Relaxed structures: Mg3ZnO4

Films of Mg3ZnO4 with (010) faces were cut to different thicknesses. Each has the bulk's composition, and bare surfaces. Indices refer to the conventional cell of the ordered crystal (C2/m). On the cubic axes of the simpler crystal in which Mg and Zn aren't told apart, (010) is of the type {110}. The in-plane lattice was held at the bulk's, and all atoms relaxed.

Mg3ZnO4 (C2/m), relaxed in PBE (VASP):
{"group": "C2/m", "cell": {"a": 10.011, "b": 3.022, "c": 5.228, "beta": 100.09}, "sites": [["Mg", "2d", 0, 0.5, 0.5], ["Mg", "4i", 0.2475, 0.5, 0.2486], ["O", "4i", 0.126, 0, 0.3799], ["O", "4i", 0.1287, 0.5, 0.8714], ["Zn", "2a", 0, 0, 0]]}

The (010) surface of Mg3ZnO4 (C2/m), 4.5 Å film, relaxed in PBE (VASP):
24
Lattice="5.2279 0 0 -1.753 9.8559 0 0 0 16.0222" pbc="T T F"
O 4.347 1.228 6.527
O -0.872 8.628 6.527
Mg 2.614 0 6.636
Mg 0.846 2.456 6.595
O 2.706 3.756 6.553
Zn -0.876 4.928 6.554
O 0.769 6.1 6.553
Mg 2.629 7.4 6.595
Zn 0 0 8.011
O 1.813 1.298 8.011
Mg 3.532 2.498 8.011
O 0.082 3.627 8.011
Mg 1.737 4.928 8.011
O 3.393 6.229 8.011
Mg -0.057 7.357 8.011
O 1.661 8.558 8.011
Mg 2.614 0 9.386
Mg 0.846 2.456 9.428
Mg 2.629 7.4 9.428
O 4.347 1.228 9.495
O 2.706 3.756 9.469
Zn -0.876 4.928 9.468
O 0.769 6.1 9.469
O -0.872 8.628 9.495

The (010) surface of Mg3ZnO4 (C2/m), 6.0 Å film, relaxed in PBE (VASP):
32
Lattice="5.2279 0 0 -1.753 9.8559 0 0 0 17.5333" pbc="T T F"
O 4.347 1.276 6.479
O -0.872 8.579 6.479
Mg 2.614 0 6.63
Mg 0.874 2.506 6.637
O 2.653 3.743 6.598
O 0.822 6.113 6.598
Mg 2.601 7.35 6.637
Zn -0.876 4.928 6.689
Zn 0 0 7.752
O 1.781 1.261 7.928
Mg 3.514 2.479 7.908
Mg -0.039 7.377 7.908
O 1.694 8.595 7.928
O 0.043 3.651 8.028
Mg 1.737 4.928 7.963
O 3.432 6.205 8.028
O 4.308 1.277 9.505
O -0.833 8.579 9.505
Mg 2.614 0 9.57
Mg 0.837 2.449 9.625
O 2.571 3.667 9.605
O 0.904 6.189 9.605
Mg 2.638 7.407 9.625
Zn -0.876 4.928 9.781
Zn 0 0 10.844
O 1.699 1.185 10.936
Mg 3.477 2.422 10.897
Mg 1.737 4.928 10.903
Mg -0.002 7.434 10.897
O 1.776 8.671 10.936
O 0.004 3.652 11.054
O 3.471 6.204 11.054

The (010) surface of Mg3ZnO4 (C2/m), 7.6 Å film, relaxed in PBE (VASP):
40
Lattice="5.2279 0 0 -1.753 9.8559 0 0 0 19.0445" pbc="T T F"
O 4.352 1.248 6.519
O -0.877 8.608 6.519
Mg 0.862 2.474 6.62
O 2.675 3.743 6.565
Zn -0.876 4.928 6.597
O 0.8 6.113 6.565
Mg 2.612 7.382 6.62
Mg 2.614 0 6.657
Zn 0 0 7.894
Mg 3.52 2.488 7.949
Mg -0.045 7.368 7.949
O 1.799 1.276 7.977
O 0.054 3.644 8.008
Mg 1.737 4.928 7.963
O 3.421 6.212 8.008
O 1.675 8.58 7.977
Mg 2.614 0 9.522
O 4.343 1.248 9.522
Mg 0.883 2.432 9.522
O 2.622 3.698 9.522
Zn -0.876 4.928 9.522
O 0.853 6.158 9.522
Mg 2.592 7.424 9.522
O -0.868 8.608 9.522
O 0.054 3.644 11.037
O 3.421 6.212 11.037
Zn 0 0 11.15
O 1.799 1.276 11.068
Mg 3.52 2.488 11.096
Mg 1.737 4.928 11.081
Mg -0.045 7.368 11.096
O 1.675 8.58 11.068
Mg 2.614 0 12.388
Mg 0.862 2.474 12.424
Zn -0.876 4.928 12.447
Mg 2.612 7.382 12.424
O 4.352 1.248 12.525
O 2.675 3.743 12.479
O 0.8 6.113 12.479
O -0.877 8.608 12.525
